Nb4FeSi (P4/mcc)

The starting structure is Materials Project mp-22312.

Method
VASP relaxed the atoms and the lattice in PBE, with PBE PAW potentials (Si, Fe_pv, Nb_pv), a 520 eV cutoff, Gaussian smearing of 0.1 eV and 4×4×5 k-points along the computed cell's own vectors. The spins are collinear and spin–orbit coupling is left out, so no moment has an orbital part. An atom's moment is the part within a sphere round it, so the atoms' moments needn't add up to the cell's.

Computing times, on virtual CPUs of a shared Intel Xeon server
Method | k-points | Work | Runs | Total CPU time
PBE (VASP) | 4×4×5 | 1 cell of 12 atoms, relaxed | 6 | 4.9 h
A total includes any relaxation, mostly from another method's geometry, and further runs for band edges, spin states, other properties or references, whose cells and meshes can differ.

The PBE formation energy is against the pure elements, each relaxed by the same method, and has no fitted corrections. In a test on known compounds, such values lay typically 0.05 eV per atom from measured enthalpies, and over 0.18 in one case of ten. It doesn't show whether the crystal is stable against other compounds.

Structure
The crystal is tetragonal, P4/mcc (No. 124), with a = 6.194 Å, c = 5.098 Å. These and the sites are of the conventional cell, and the computed one has 12 atoms.

Element | Site | Position | Spin moment in PBE (μB)
Si | 2c | 1/2, 1/2, 1/4 | 0.00
Fe | 2a | 0, 0, 1/4 | 0.00
Nb | 8m | 0.1529, 0.3313, 0 | 0.00

Results
Property | Method and value
Net spin moment of the 12-atom cell | PBE gives 0.00 μB
Formation energy | PBE gives −0.296 eV/atom
Volume | PBE gives 16.30 Å³ per atom

In PBE the state given has no atom with a moment of 0.1 μB or more, and no gap or one of under 0.1 eV. Its spins started with sizes of 3 μB on Fe. The crystal was first relaxed from a start with parallel spins, and two other patterns of signs were then tried at that geometry. Both ended with much the same moments as the first. An order that wasn't tried may lie lower. The relaxation kept the symmetry of the atoms and their starting spins. Any distortions of under 0.02 Å were then averaged out.